Relaxed structures: Ru3Co4

Films of Ru3Co4 with (100) faces were cut to different thicknesses. Each has the bulk's composition, and bare surfaces. Indices refer to the conventional cell of the ordered crystal (C2/m). On the cubic axes of the simpler crystal in which Co and Ru aren't told apart, (100) is of the type {221}. The in-plane lattice was held at the bulk's, and all atoms relaxed.

The (100) surface of Ru3Co4 (C2/m), 4.1 Å film, relaxed in LDA (Quantum ESPRESSO):
7
Lattice="7.5116 0 0 0 2.5362 0 0 0 16.5574" pbc="T T F"
Co 2.787 0 6.699
Co 0.889 1.268 7.182
Ru 6.313 0 7.661
Ru 4.148 1.268 8.279
Ru 1.983 0 8.897
Co 7.406 1.268 9.376
Co 5.508 0 9.859

The (100) surface of Ru3Co4 (C2/m), 8.2 Å film, relaxed in LDA (Quantum ESPRESSO):
14
Lattice="7.5116 0 0 0 2.5362 0 0 0 20.6795" pbc="T T F"
Co 2.754 0 6.654
Co 0.834 1.268 7.164
Ru 6.319 0 7.765
Ru 4.15 1.268 8.203
Ru 1.975 0 8.893
Co 7.428 1.268 9.501
Co 5.356 0 10.069
Co 3.331 1.268 10.61
Co 1.259 0 11.179
Ru 6.712 1.268 11.786
Ru 4.537 0 12.476
Ru 2.368 1.268 12.915
Co 0.341 0 13.516
Co 5.933 1.268 14.026

The (100) surface of Ru3Co4 (C2/m), 12.4 Å film, relaxed in LDA (Quantum ESPRESSO):
21
Lattice="7.5116 0 0 0 2.5362 0 0 0 24.8015" pbc="T T F"
Co 2.742 0 6.655
Co 0.827 1.268 7.183
Ru 6.327 0 7.755
Ru 4.148 1.268 8.194
Ru 1.979 0 8.904
Co 7.431 1.268 9.505
Co 5.351 0 10.037
Co 3.33 1.268 10.606
Co 1.256 0 11.212
Ru 6.7 1.268 11.804
Ru 4.54 0 12.401
Ru 2.379 1.268 12.998
Co 0.311 0 13.589
Co 5.749 1.268 14.196
Co 3.728 0 14.764
Co 1.648 1.268 15.297
Ru 7.1 0 15.898
Ru 4.931 1.268 16.608
Ru 2.753 0 17.046
Co 0.741 1.268 17.619
Co 6.337 0 18.147
